Relaxed structures: SrGeP2O8

In SrGeP2O8, one Ge atom in 4 was replaced by Ga, Sn or Pb. All runs used one cell of 48 atoms, in which the atoms and the lattice relaxed.

SrGeP2O8 (C2/m), relaxed in HSEsol:
{"group": "C2/m", "cell": {"a": 7.818, "b": 5.056, "c": 7.292, "beta": 93.99}, "sites": [["Ge", "2c", 0, 0, 0.5], ["O", "4i", 0.1929, 0.5, 0.1019], ["O", "4i", 0.2307, 0, 0.5486], ["O", "8j", 0.0199, 0.2515, 0.3133], ["P", "4i", 0.1332, 0.5, 0.2928], ["Sr", "2a", 0, 0, 0]]}

Ga substituting for Ge in SrGeP2O8 (C2/m), 1 in 4, relaxed in r2SCAN:
{"group": "C2/m", "cell": {"a": 14.701, "b": 10.226, "c": 10.408, "beta": 130.8}, "sites": [["Ga", "2b", 0, 0.5, 0], ["Ge", "2a", 0, 0, 0], ["Ge", "4f", 0.25, 0.25, 0.5], ["O", "4i", 0.0402, 0.5, 0.683], ["O", "4i", 0.0471, 0, 0.6961], ["O", "4i", 0.0911, 0, 0.231], ["O", "4i", 0.0937, 0.5, 0.2367], ["O", "8j", 0.1029, 0.1247, 0.0206], ["O", "8j", 0.1094, 0.3701, 0.0215], ["O", "8j", 0.1449, 0.124, 0.4782], ["O", "8j", 0.1498, 0.376, 0.485], ["O", "8j", 0.1591, 0.2508, 0.2692], ["O", "8j", 0.2024, 0.2611, 0.8029], ["P", "4i", 0.0786, 0, 0.3655], ["P", "4i", 0.0837, 0.5, 0.3713], ["P", "8j", 0.1713, 0.2483, 0.134], ["Sr", "4h", 0, 0.255, 0.5], ["Sr", "4i", 0.2439, 0.5, 0.9882]]}

Ga substituting for Ge in SrGeP2O8 (C2/m), 1 in 4, relaxed in PBEsol:
{"group": "C2/m", "cell": {"a": 14.669, "b": 10.242, "c": 10.428, "beta": 130.86}, "sites": [["Ga", "2b", 0, 0.5, 0], ["Ge", "2a", 0, 0, 0], ["Ge", "4f", 0.25, 0.25, 0.5], ["O", "4i", 0.0421, 0.5, 0.6841], ["O", "4i", 0.0499, 0, 0.7], ["O", "4i", 0.093, 0, 0.2323], ["O", "4i", 0.0946, 0.5, 0.2372], ["O", "8j", 0.1037, 0.1245, 0.0199], ["O", "8j", 0.1108, 0.371, 0.0218], ["O", "8j", 0.1434, 0.1245, 0.478], ["O", "8j", 0.149, 0.3757, 0.4855], ["O", "8j", 0.1577, 0.2511, 0.2681], ["O", "8j", 0.2001, 0.2619, 0.8006], ["P", "4i", 0.0772, 0, 0.3641], ["P", "4i", 0.0828, 0.5, 0.3706], ["P", "8j", 0.1724, 0.2484, 0.1347], ["Sr", "4h", 0, 0.2564, 0.5], ["Sr", "4i", 0.2435, 0.5, 0.9868]]}

Sn substituting for Ge in SrGeP2O8 (C2/m), 1 in 4, relaxed in r2SCAN:
{"group": "C2/m", "cell": {"a": 14.799, "b": 10.261, "c": 10.438, "beta": 130.8}, "sites": [["Ge", "2a", 0, 0, 0], ["Ge", "4f", 0.25, 0.25, 0.5], ["O", "4i", 0.0382, 0.5, 0.6808], ["O", "4i", 0.0453, 0, 0.6954], ["O", "4i", 0.091, 0, 0.23], ["O", "4i", 0.0993, 0.5, 0.2475], ["O", "8j", 0.1022, 0.1245, 0.0205], ["O", "8j", 0.1141, 0.3681, 0.023], ["O", "8j", 0.1456, 0.124, 0.4771], ["O", "8j", 0.1513, 0.3753, 0.4895], ["O", "8j", 0.1596, 0.2526, 0.2687], ["O", "8j", 0.2015, 0.2667, 0.8015], ["P", "4i", 0.0792, 0, 0.3648], ["P", "4i", 0.0862, 0.5, 0.38], ["P", "8j", 0.1739, 0.2445, 0.1365], ["Sn", "2b", 0, 0.5, 0], ["Sr", "4h", 0, 0.2499, 0.5], ["Sr", "4i", 0.2449, 0.5, 0.9816]]}

Sn substituting for Ge in SrGeP2O8 (C2/m), 1 in 4, relaxed in PBEsol:
{"group": "C2/m", "cell": {"a": 14.763, "b": 10.281, "c": 10.452, "beta": 130.85}, "sites": [["Ge", "2a", 0, 0, 0], ["Ge", "4f", 0.25, 0.25, 0.5], ["O", "4i", 0.0402, 0.5, 0.6826], ["O", "4i", 0.0479, 0, 0.6989], ["O", "4i", 0.0929, 0, 0.2314], ["O", "4i", 0.1009, 0.5, 0.2487], ["O", "8j", 0.1027, 0.1244, 0.0194], ["O", "8j", 0.1157, 0.3689, 0.0231], ["O", "8j", 0.1442, 0.1244, 0.4771], ["O", "8j", 0.1503, 0.3749, 0.49], ["O", "8j", 0.158, 0.2528, 0.2674], ["O", "8j", 0.1994, 0.2677, 0.7992], ["P", "4i", 0.078, 0, 0.3636], ["P", "4i", 0.0854, 0.5, 0.3793], ["P", "8j", 0.1749, 0.2445, 0.1371], ["Sn", "2b", 0, 0.5, 0], ["Sr", "4h", 0, 0.2501, 0.5], ["Sr", "4i", 0.2443, 0.5, 0.9795]]}

Sn substituting for Ge in SrGeP2O8 (C2/m), 1 in 4, relaxed in HSEsol:
{"group": "C2/m", "cell": {"a": 14.685, "b": 10.189, "c": 10.409, "beta": 130.85}, "sites": [["Ge", "2a", 0, 0, 0], ["Ge", "4f", 0.25, 0.25, 0.5], ["O", "4i", 0.0392, 0.5, 0.6814], ["O", "4i", 0.0467, 0, 0.6976], ["O", "4i", 0.0901, 0, 0.2289], ["O", "4i", 0.0978, 0.5, 0.2462], ["O", "8j", 0.1028, 0.1244, 0.022], ["O", "8j", 0.1152, 0.3685, 0.025], ["O", "8j", 0.1448, 0.1242, 0.4754], ["O", "8j", 0.1508, 0.3751, 0.4882], ["O", "8j", 0.1606, 0.2528, 0.2699], ["O", "8j", 0.2002, 0.2675, 0.7994], ["P", "4i", 0.0783, 0, 0.3634], ["P", "4i", 0.0856, 0.5, 0.3792], ["P", "8j", 0.1748, 0.2445, 0.1378], ["Sn", "2b", 0, 0.5, 0], ["Sr", "4h", 0, 0.2503, 0.5], ["Sr", "4i", 0.2443, 0.5, 0.9799]]}

Pb substituting for Ge in SrGeP2O8 (C2/m), 1 in 4, relaxed in r2SCAN:
{"group": "C2/m", "cell": {"a": 14.877, "b": 10.301, "c": 10.467, "beta": 130.76}, "sites": [["Ge", "2a", 0, 0, 0], ["Ge", "4f", 0.25, 0.25, 0.5], ["O", "4i", 0.0349, 0.5, 0.6804], ["O", "4i", 0.0442, 0, 0.6947], ["O", "4i", 0.0906, 0, 0.2295], ["O", "4i", 0.1087, 0.5, 0.2581], ["O", "8j", 0.1015, 0.1241, 0.0206], ["O", "8j", 0.1221, 0.3651, 0.0252], ["O", "8j", 0.1453, 0.1241, 0.4758], ["O", "8j", 0.153, 0.375, 0.4926], ["O", "8j", 0.1599, 0.2535, 0.2683], ["O", "8j", 0.1998, 0.2759, 0.7968], ["P", "4i", 0.0793, 0, 0.3644], ["P", "4i", 0.0898, 0.5, 0.3844], ["P", "8j", 0.176, 0.2416, 0.1384], ["Pb", "2b", 0, 0.5, 0], ["Sr", "4h", 0, 0.2484, 0.5], ["Sr", "4i", 0.2427, 0.5, 0.9736]]}

Pb substituting for Ge in SrGeP2O8 (C2/m), 1 in 4, relaxed in PBEsol:
{"group": "C2/m", "cell": {"a": 14.841, "b": 10.318, "c": 10.484, "beta": 130.79}, "sites": [["Ge", "2a", 0, 0, 0], ["Ge", "4f", 0.25, 0.25, 0.5], ["O", "4i", 0.0368, 0.5, 0.6823], ["O", "4i", 0.0467, 0, 0.6975], ["O", "4i", 0.0923, 0, 0.2307], ["O", "4i", 0.1105, 0.5, 0.2595], ["O", "8j", 0.102, 0.1241, 0.0196], ["O", "8j", 0.1242, 0.366, 0.0262], ["O", "8j", 0.144, 0.1246, 0.4758], ["O", "8j", 0.1521, 0.3746, 0.493], ["O", "8j", 0.1585, 0.2536, 0.2672], ["O", "8j", 0.1976, 0.2772, 0.7943], ["P", "4i", 0.0781, 0, 0.3633], ["P", "4i", 0.0891, 0.5, 0.3838], ["P", "8j", 0.177, 0.2416, 0.1393], ["Pb", "2b", 0, 0.5, 0], ["Sr", "4h", 0, 0.2479, 0.5], ["Sr", "4i", 0.2418, 0.5, 0.9708]]}

Pb substituting for Ge in SrGeP2O8 (C2/m), 1 in 4, relaxed in HSEsol:
{"group": "C2/m", "cell": {"a": 14.758, "b": 10.223, "c": 10.432, "beta": 130.8}, "sites": [["Ge", "2a", 0, 0, 0], ["Ge", "4f", 0.25, 0.25, 0.5], ["O", "4i", 0.0361, 0.5, 0.6809], ["O", "4i", 0.0455, 0, 0.6963], ["O", "4i", 0.0896, 0, 0.2284], ["O", "4i", 0.1062, 0.5, 0.2556], ["O", "8j", 0.1022, 0.124, 0.0222], ["O", "8j", 0.1224, 0.3658, 0.027], ["O", "8j", 0.1447, 0.1243, 0.4743], ["O", "8j", 0.1524, 0.3748, 0.491], ["O", "8j", 0.1609, 0.2537, 0.2696], ["O", "8j", 0.1986, 0.2759, 0.7951], ["P", "4i", 0.0786, 0, 0.3633], ["P", "4i", 0.0888, 0.5, 0.3834], ["P", "8j", 0.1767, 0.2419, 0.1396], ["Pb", "2b", 0, 0.5, 0], ["Sr", "4h", 0, 0.2484, 0.5], ["Sr", "4i", 0.2419, 0.5, 0.9718]]}
